Relaxed structures: HfRhGe

In HfRhGe, a fraction x of the Ge atoms was replaced by Si. Every composition used one cell of 9 atoms with 3 of these sites, and the atoms and the lattice relaxed.

HfRhGe (P-62m), unstable to distortion according to a learned potential, relaxed in r2SCAN (GPAW):
{"group": "P-62m", "cell": {"a": 6.589, "c": 3.921}, "sites": [["Ge", "1b", 0, 0, 0.5], ["Ge", "2c", "1/3", "2/3", 0], ["Hf", "3g", 0, 0.5745, 0.5], ["Rh", "3f", 0, 0.2485, 0]]}

Hf3Rh3SiGe2 (P-6), relaxed in PBEsol (Quantum ESPRESSO):
{"group": "P-6", "cell": {"a": 6.495, "c": 3.908}, "sites": [["Ge", "1b", 0, 0, 0.5], ["Ge", "1c", "1/3", "2/3", 0], ["Hf", "3k", 0.4307, 0.4247, 0.5], ["Rh", "3j", 0.2552, 0.0105, 0], ["Si", "1e", "2/3", "1/3", 0]]}

Hf3Rh3SiGe2 (P-6), relaxed in r2SCAN (GPAW):
{"group": "P-6", "cell": {"a": 6.54, "c": 3.934}, "sites": [["Ge", "1b", 0, 0, 0.5], ["Ge", "1c", "1/3", "2/3", 0], ["Hf", "3k", 0.4314, 0.425, 0.5], ["Rh", "3j", 0.2567, 0.0107, 0], ["Si", "1e", "2/3", "1/3", 0]]}

Hf3Rh3Si2Ge (P-6), relaxed in PBEsol (Quantum ESPRESSO):
{"group": "P-6", "cell": {"a": 6.495, "c": 3.841}, "sites": [["Ge", "1e", "2/3", "1/3", 0], ["Hf", "3k", 0.0055, 0.5803, 0.5], ["Rh", "3j", 0.0095, 0.2498, 0], ["Si", "1b", 0, 0, 0.5], ["Si", "1c", "1/3", "2/3", 0]]}

HfRhSi (P-62m), relaxed in PBEsol (Quantum ESPRESSO):
{"group": "P-62m", "cell": {"a": 6.428, "c": 3.87}, "sites": [["Hf", "3g", 0, 0.5739, 0.5], ["Rh", "3f", 0, 0.2473, 0], ["Si", "1b", 0, 0, 0.5], ["Si", "2c", "1/3", "2/3", 0]]}

HfRhSi (P-62m), relaxed in r2SCAN (GPAW):
{"group": "P-62m", "cell": {"a": 6.471, "c": 3.899}, "sites": [["Hf", "3g", 0, 0.5734, 0.5], ["Rh", "3f", 0, 0.2487, 0], ["Si", "1b", 0, 0, 0.5], ["Si", "2c", "1/3", "2/3", 0]]}
